Computed properties of SrBiCuS3 (Cmcm)

This crystal was modelled from SrLuCuS3 (Cmcm) by replacing Lu by Bi.

How was it computed?
PBEsol: plane-wave DFT (GPAW), gave the structure
MACE-MPA-0: machine-learned potential, relaxed for itself

Computing times, on virtual CPUs of a shared server
Method | k-points | One run
PBEsol (GPAW) | 8×8×3 | 2.3 min on 8 CPUs
MACE-MPA-0 | n/a | under 1 s on 1 CPU
One run is the wall time to compute the 12-atom cell from scratch, at fixed geometry with those k-points, plus any analysis of its bands, orbitals and charges, which differs between methods.

Spin-orbit coupling is left out of the properties listed below, though the crystal holds Bi. The formation energy's elemental references include the S8 molecule.

Where are the atoms?
{"space_group": "Cmcm (No. 63)", "abc_angstrom": [3.953, 12.813, 10.396], "angles": [90, 90, 90], "sites": [["S", "4c", 0, 0.0756, 0.75], ["S", "8f", 0, 0.6439, 0.0709], ["Cu", "4c", 0, 0.5312, 0.25], ["Sr", "4c", 0, 0.2514, 0.25], ["Bi", "4a", 0, 0, 0]]}

Sr has 6 S at 2.97 to 3.04 Å.

What does the calculation predict?
Band gap (eV): PBEsol gives 1.57
Formation energy (eV/atom): PBEsol gives −0.957, MACE-MPA-0 gives −0.900
Volume per atom (Å³): PBEsol gives 21.94, MACE-MPA-0 gives 23.43
Highest TO phonon at Γ (cm⁻¹): MACE-MPA-0 gives 280

In PBEsol the gap is nearly direct; the valence edge is mainly Cu d and S p. mBJ in the program VASP has no result, as it failed a test of convergence.

What is known of its stability?
At 0 K, local-orbital BLYP in the program SIESTA finds no imaginary vibration at the zone centre, though MACE-MPA-0 finds almost no stiffness against one strain.